Orthorhombic Li2SrTaNbSe7 from first principles

Li2SrTaNbSe7 was derived from Li2SrNb2O7 (I4/mmm) by making a 1 + 1 superlattice of Nb and Ta (001) planes, then rearranging the Ta and Nb atoms into a pattern of space group Cmmm, then replacing O by Se.

The geometry is from PBEsol (VASP, 520 eV cutoff) under symmetry constraints. Values from the machine-learned potential MACE-MPA-0 follow a separate relaxation.

Computing times, on virtual CPUs of a shared server
Method | k-points | One run
PBEsol (VASP) | 3×3×3 | 8.8 min on 2 CPUs
SCAN (VASP) | 3×3×3 | 6.2 min on 6 CPUs
HSE03 (VASP) | 2×2×2 | 6.7 min on 16 CPUs
MACE-MPA-0 | n/a | under 1 s on 1 CPU
One run is the wall time to compute the 24-atom cell from scratch, at fixed geometry with those k-points, plus any analysis of its bands, orbitals and charges, which differs between methods.

A machine-learned potential finds that this structure, once disturbed, distorts and gains at least 71 meV per atom.

{"space_group": "Cmmm (No. 65)", "abc_angstrom": [7.239, 20.506, 7.24], "angles": [90, 90, 90], "sites": [["Li", "8m", 0.25, 0.25, 0.251], ["Se", "16r", 0.2506, 0.1137, 0.2507], ["Se", "4i", 0, 0.2441, 0], ["Se", "4j", 0, 0.2555, 0.5], ["Se", "2a", 0, 0, 0], ["Se", "2c", 0, 0.5, 0.5], ["Sr", "2b", 0, 0.5, 0], ["Sr", "2d", 0, 0, 0.5], ["Ta", "4j", 0, 0.3744, 0.5], ["Nb", "4i", 0, 0.1253, 0]]}

Li has 6 Se at 2.56 to 2.80 Å; Ta has 6 Se at 2.44 to 2.58 Å; Nb has 6 Se at 2.44 to 2.58 Å.

Property | Method and value
Formation energy (eV/atom) | PBEsol gives −0.885, MACE-MPA-0 gives −0.915
Volume per atom (Å³) | PBEsol gives 22.39, MACE-MPA-0 gives 23.24

It has no band gap in PBEsol.

At 0 K, MACE-MPA-0 finds it unstable, with imaginary vibration at the zone centre (down to 88i cm⁻¹).